CrCu2Ga5 (I4/mmm)

This crystal was derived from TiMn2Ga5 (I4/mmm) by replacing Mn by Cu, then replacing Ti by Cr.

How was it computed?
We optimised the atoms and lattice with plane-wave r2SCAN in VASP, keeping the symmetry. For comparison we relaxed it with PBEsol (VASP) and the machine-learned potential MACE-MPA-0.

Computing times, on virtual CPUs of a shared Intel Xeon server
Method | k-points | One run
r2SCAN (VASP) | 10×10×10 | 7.7 min on 16 CPUs
PBEsol (VASP) | 10×10×10 | 2.4 min on 12 CPUs
MACE-MPA-0 | n/a | under 1 s on 1 CPU
One run is the wall time to compute the 8-atom cell from scratch, at fixed geometry with those k-points, plus any analysis of its bands, orbitals and charges, which differs between methods.

r2SCAN tends to overstate a metal's moments. The density of states is a broadened average over interpolated bands, and can be 20% or more from the value at the Fermi level itself. The spins were started parallel, and another order may lie lower.

What does the calculation predict?
Property | r2SCAN | PBEsol | MACE-MPA-0
Formation energy (eV/atom) | −0.012 | 0.001 | 0.010
Spin moment per atom (μB) | 0.43 | 0.35 | n/a
Volume per atom (Å³) | 14.41 | 13.92 | 14.90
Bulk modulus (GPa) | n/a | n/a | 67
Density of states at E_F (states/eV per atom) | 0.33 | 0.44 | n/a

It has no band gap in r2SCAN.

What is known of its stability?
At 0 K, MACE-MPA-0 finds it unstable, with imaginary vibration in a supercell of 32 atoms (down to 47i cm⁻¹).

Where are the atoms?
data_CrCu2Ga5
_symmetry_space_group_name_H-M 'I4/mmm'
_symmetry_Int_Tables_number 139
_cell_length_a 3.868
_cell_length_b 3.868
_cell_length_c 15.408
_cell_angle_alpha 90
_cell_angle_beta 90
_cell_angle_gamma 90
loop_
_atom_site_label
_atom_site_fract_x
_atom_site_fract_y
_atom_site_fract_z
Cr1 0 0 0
Cu1 0 0 0.2508
Ga1 0 0 0.5
Ga2 0 0.5 0.1344